Relaxed structures: Ag2CaBr4

In Ag2CaBr4, every Br atom was replaced by Cl or I. Each began in the structure of Ag2CaBr4, and the atoms and the lattice relaxed within its symmetry.

Ag2CaBr4 (C2/m), relaxed in r2SCAN (VASP):
{"group": "C2/m", "cell": {"a": 12.863, "b": 4.391, "c": 7.64, "beta": 102.33}, "sites": [["Ag", "4i", 0.1191, 0.5, 0.5575], ["Br", "4i", 0.1248, 0.5, 0.9024], ["Br", "4i", 0.1292, 0, 0.3639], ["Ca", "2a", 0, 0, 0]]}

Ag2CaBr4 (C2/m), relaxed in PBEsol (VASP):
{"group": "C2/m", "cell": {"a": 12.693, "b": 4.359, "c": 7.466, "beta": 102.31}, "sites": [["Ag", "4i", 0.1183, 0.5, 0.5565], ["Br", "4i", 0.1262, 0.5, 0.9047], ["Br", "4i", 0.1308, 0, 0.3682], ["Ca", "2a", 0, 0, 0]]}

Ag2CaBr4 (C2/m), relaxed in vdW-DF (SIESTA):
{"group": "C2/m", "cell": {"a": 13.508, "b": 4.474, "c": 7.829, "beta": 104.36}, "sites": [["Ag", "4i", 0.1232, 0.5, 0.5762], ["Br", "4i", 0.1271, 0.5, 0.9243], ["Br", "4i", 0.1281, 0, 0.3669], ["Ca", "2a", 0, 0, 0]]}

Ag2CaCl4 (C2/m), relaxed in r2SCAN (VASP):
{"group": "C2/m", "cell": {"a": 12.092, "b": 4.199, "c": 7.337, "beta": 103.67}, "sites": [["Ag", "4i", 0.1258, 0.5, 0.5668], ["Ca", "2a", 0, 0, 0], ["Cl", "4i", 0.1228, 0.5, 0.9066], ["Cl", "4i", 0.1269, 0, 0.3652]]}

Ag2CaCl4 (C2/m), relaxed in PBEsol (VASP):
{"group": "C2/m", "cell": {"a": 12.034, "b": 4.18, "c": 7.159, "beta": 103.66}, "sites": [["Ag", "4i", 0.1243, 0.5, 0.5628], ["Ca", "2a", 0, 0, 0], ["Cl", "4i", 0.122, 0.5, 0.9056], ["Cl", "4i", 0.1295, 0, 0.3693]]}

Ag2CaI4 (C2/m), relaxed in PBEsol (VASP):
{"group": "C2/m", "cell": {"a": 14.247, "b": 4.557, "c": 7.802, "beta": 100.11}, "sites": [["Ag", "4i", 0.1045, 0.5, 0.5502], ["Ca", "2a", 0, 0, 0], ["I", "4i", 0.128, 0, 0.3685], ["I", "4i", 0.1295, 0.5, 0.9036]]}

Ag2CaI4 (C2/m), relaxed in vdW-DF (SIESTA):
{"group": "C2/m", "cell": {"a": 14.891, "b": 4.702, "c": 8.226, "beta": 101.05}, "sites": [["Ag", "4i", 0.1063, 0.5, 0.5572], ["Ca", "2a", 0, 0, 0], ["I", "4i", 0.128, 0.5, 0.9107], ["I", "4i", 0.1282, 0, 0.361]]}

Ag2CaCl4 (C2/m), held on the lattice of Ag2CaBr4, relaxed in r2SCAN (VASP):
{"group": "C2/m", "cell": {"a": 12.862, "b": 4.391, "c": 7.641, "beta": 102.38}, "sites": [["Ag", "4i", 0.1222, 0.5, 0.5366], ["Ca", "2a", 0, 0, 0], ["Cl", "4i", 0.0955, 0.5, 0.8621], ["Cl", "4i", 0.1338, 0, 0.3546]]}

Ag2CaCl4 (C2/m), held on the lattice of Ag2CaBr4, relaxed in PBEsol (VASP):
{"group": "C2/m", "cell": {"a": 12.695, "b": 4.359, "c": 7.466, "beta": 102.33}, "sites": [["Ag", "4i", 0.1199, 0.5, 0.5321], ["Ca", "2a", 0, 0, 0], ["Cl", "4i", 0.0941, 0.5, 0.8588], ["Cl", "4i", 0.1348, 0, 0.359]]}

Ag2CaCl4 (C2/m), held on the lattice of Ag2CaBr4, relaxed in vdW-DF (SIESTA):
{"group": "C2/m", "cell": {"a": 13.507, "b": 4.473, "c": 7.831, "beta": 104.31}, "sites": [["Ag", "4i", 0.1521, 0.5, 0.5848], ["Ca", "2a", 0, 0, 0], ["Cl", "4i", 0.1095, 0.5, 0.9031], ["Cl", "4i", 0.1265, 0, 0.3628]]}
